Relaxed structures: SrRu2GeP

The amount of Ca in SrRu2GeP was varied, by putting it in place of one Sr atom in cells of 45 and 25 atoms. In each cell the atoms and the lattice relaxed.

SrRu2GeP (I4mm), relaxed in BEEF-vdW (VASP):
{"group": "I4mm", "cell": {"a": 4.208, "c": 10.619}, "sites": [["Ge", "2a", 0, 0, 0.6378], ["P", "2a", 0, 0, 0.3543], ["Ru", "4b", 0, 0.5, 0.2588], ["Sr", "2a", 0, 0, 0.0003]]}

SrRu2GeP (I4mm), relaxed in r2SCAN+D3(BJ)-ATM (our DFT code):
{"group": "I4mm", "cell": {"a": 4.159, "c": 10.496}, "sites": [["Ge", "2a", 0, 0, 0.6386], ["P", "2a", 0, 0, 0.3542], ["Ru", "4b", 0, 0.5, 0.2585], ["Sr", "2a", 0, 0, 0.0005]]}

Ca substituting for Sr in SrRu2GeP (I4mm), 11.1% Ca, relaxed in r2SCAN (our DFT code):
{"group": "I4mm", "cell": {"a": 12.495, "c": 10.525}, "sites": [["Ca", "2a", 0, 0, 0.9982], ["Ge", "2a", 0, 0, 0.3505], ["Ge", "8c", 0.1681, 0.1681, 0.8676], ["Ge", "8d", 0, 0.3306, 0.3574], ["P", "2a", 0, 0, 0.6578], ["P", "8c", 0.1681, 0.1681, 0.1393], ["P", "8d", 0, 0.3314, 0.6502], ["Ru", "4b", 0, 0.5, 0.2421], ["Ru", "8d", 0, 0.1664, 0.2322], ["Ru", "8d", 0, 0.1664, 0.7503], ["Ru", "16e", 0.1672, 0.3325, 0.7415], ["Sr", "8c", 0.1638, 0.1638, 0.5004], ["Sr", "8d", 0, 0.3365, 0.9992]]}

Ca substituting for Sr in SrRu2GeP (I4mm), 11.1% Ca, relaxed in PBEsol (our DFT code):
{"group": "I4mm", "cell": {"a": 12.433, "c": 10.264}, "sites": [["Ca", "2a", 0, 0, 0.9982], ["Ge", "2a", 0, 0, 0.3593], ["Ge", "8c", 0.1673, 0.1673, 0.8702], ["Ge", "8d", 0, 0.3315, 0.3634], ["P", "2a", 0, 0, 0.6491], ["P", "8c", 0.1675, 0.1675, 0.138], ["P", "8d", 0, 0.332, 0.645], ["Ru", "4b", 0, 0.5, 0.2416], ["Ru", "8d", 0, 0.1662, 0.2352], ["Ru", "8d", 0, 0.1663, 0.7469], ["Ru", "16e", 0.167, 0.3327, 0.7414], ["Sr", "8c", 0.1648, 0.1648, 0.4995], ["Sr", "8d", 0, 0.3354, 0.9988]]}

Ca substituting for Sr in SrRu2GeP (I4mm), 11.1% Ca, relaxed in BEEF-vdW (VASP):
{"group": "I4mm", "cell": {"a": 12.618, "c": 10.518}, "sites": [["Ca", "2a", 0, 0, 0.9982], ["Ge", "2a", 0, 0, 0.3545], ["Ge", "8c", 0.1678, 0.1678, 0.8694], ["Ge", "8d", 0, 0.3309, 0.3604], ["P", "2a", 0, 0, 0.6544], ["P", "8c", 0.168, 0.168, 0.1385], ["P", "8d", 0, 0.3316, 0.648], ["Ru", "4b", 0, 0.5, 0.2416], ["Ru", "8d", 0, 0.1663, 0.2328], ["Ru", "8d", 0, 0.1664, 0.7489], ["Ru", "16e", 0.1671, 0.3326, 0.7413], ["Sr", "8c", 0.1642, 0.1642, 0.5001], ["Sr", "8d", 0, 0.3361, 0.999]]}

Ca substituting for Sr in SrRu2GeP (I4mm), 11.1% Ca, relaxed in r2SCAN+D3(BJ)-ATM (our DFT code):
{"group": "I4mm", "cell": {"a": 12.47, "c": 10.399}, "sites": [["Ca", "2a", 0, 0, 0.9979], ["Ge", "2a", 0, 0, 0.3527], ["Ge", "8c", 0.168, 0.168, 0.869], ["Ge", "8d", 0, 0.3308, 0.3593], ["P", "2a", 0, 0, 0.6557], ["P", "8c", 0.168, 0.168, 0.1381], ["P", "8d", 0, 0.3315, 0.6484], ["Ru", "4b", 0, 0.5, 0.242], ["Ru", "8d", 0, 0.1663, 0.2327], ["Ru", "8d", 0, 0.1664, 0.7498], ["Ru", "16e", 0.1672, 0.3326, 0.7416], ["Sr", "8c", 0.1638, 0.1638, 0.5], ["Sr", "8d", 0, 0.3364, 0.9989]]}

Ca substituting for Sr in SrRu2GeP (I4mm), 11.1% Ca, relaxed in HSE06 (our DFT code):
{"group": "I4mm", "cell": {"a": 12.514, "c": 10.349}, "sites": [["Ca", "2a", 0, 0, 0.9969], ["Ge", "2a", 0, 0, 0.3453], ["Ge", "8c", 0.169, 0.169, 0.8685], ["Ge", "8d", 0, 0.3298, 0.3552], ["P", "2a", 0, 0, 0.665], ["P", "8c", 0.1686, 0.1686, 0.1386], ["P", "8d", 0, 0.3309, 0.6534], ["Ru", "4b", 0, 0.5, 0.2422], ["Ru", "8d", 0, 0.1664, 0.7528], ["Ru", "8d", 0, 0.1665, 0.2294], ["Ru", "16e", 0.167, 0.3325, 0.7413], ["Sr", "8c", 0.1631, 0.1631, 0.5003], ["Sr", "8d", 0, 0.3372, 0.9985]]}

Ca substituting for Sr in SrRu2GeP (I4mm), 20% Ca, relaxed in r2SCAN (our DFT code):
{"group": "I4", "cell": {"a": 9.313, "c": 10.439}, "sites": [["Ca", "2a", 0, 0, 0.1995], ["Ge", "2a", 0, 0, 0.5581], ["Ge", "8c", 0.1006, 0.6996, 0.0633], ["P", "2a", 0, 0, 0.8494], ["P", "8c", 0.1007, 0.699, 0.3441], ["Ru", "4b", 0, 0.5, 0.4418], ["Ru", "8c", 0.0999, 0.2, 0.9443], ["Ru", "8c", 0.0999, 0.1999, 0.4385], ["Sr", "8c", 0.0996, 0.7013, 0.6995]]}

Ca substituting for Sr in SrRu2GeP (I4mm), 20% Ca, relaxed in PBEsol (our DFT code):
{"group": "I4", "cell": {"a": 9.261, "c": 10.214}, "sites": [["Ca", "2a", 0, 0, 0.1991], ["Ge", "2a", 0, 0, 0.5633], ["Ge", "8c", 0.1006, 0.6998, 0.0677], ["P", "2a", 0, 0, 0.8449], ["P", "8c", 0.1007, 0.6991, 0.3407], ["Ru", "4b", 0, 0.5, 0.4417], ["Ru", "8c", 0.0998, 0.1999, 0.9437], ["Ru", "8c", 0.0998, 0.1998, 0.4386], ["Sr", "8c", 0.0996, 0.7011, 0.699]]}

Ca substituting for Sr in SrRu2GeP (I4mm), 20% Ca, relaxed in BEEF-vdW (VASP):
{"group": "I4", "cell": {"a": 9.403, "c": 10.445}, "sites": [["Ca", "2a", 0, 0, 0.1995], ["Ge", "2a", 0, 0, 0.5608], ["Ge", "8c", 0.1006, 0.6997, 0.0657], ["P", "2a", 0, 0, 0.8474], ["P", "8c", 0.1008, 0.699, 0.3427], ["Ru", "4b", 0, 0.5, 0.4415], ["Ru", "8c", 0.0998, 0.1999, 0.9438], ["Ru", "8c", 0.0999, 0.1999, 0.4382], ["Sr", "8c", 0.0995, 0.7012, 0.6993]]}

Ca substituting for Sr in SrRu2GeP (I4mm), 20% Ca, relaxed in r2SCAN+D3(BJ)-ATM (our DFT code):
{"group": "I4", "cell": {"a": 9.292, "c": 10.321}, "sites": [["Ca", "2a", 0, 0, 0.1992], ["Ge", "2a", 0, 0, 0.5598], ["Ge", "8c", 0.1006, 0.6997, 0.0651], ["P", "2a", 0, 0, 0.8478], ["P", "8c", 0.1007, 0.6991, 0.3426], ["Ru", "4b", 0, 0.5, 0.4419], ["Ru", "8c", 0.0999, 0.2, 0.9443], ["Ru", "8c", 0.0999, 0.1999, 0.4385], ["Sr", "8c", 0.0995, 0.7014, 0.6992]]}

Ca substituting for Sr in SrRu2GeP (I4mm), 20% Ca, relaxed in HSE06 (our DFT code):
{"group": "I4", "cell": {"a": 9.322, "c": 10.275}, "sites": [["Ca", "2a", 0, 0, 0.1984], ["Ge", "2a", 0, 0, 0.5561], ["Ge", "8c", 0.1009, 0.6991, 0.0626], ["P", "2a", 0, 0, 0.8528], ["P", "8c", 0.1009, 0.6987, 0.3456], ["Ru", "4b", 0, 0.5, 0.4416], ["Ru", "8c", 0.0998, 0.2001, 0.9447], ["Ru", "8c", 0.0999, 0.1999, 0.4378], ["Sr", "8c", 0.0995, 0.7017, 0.6992]]}
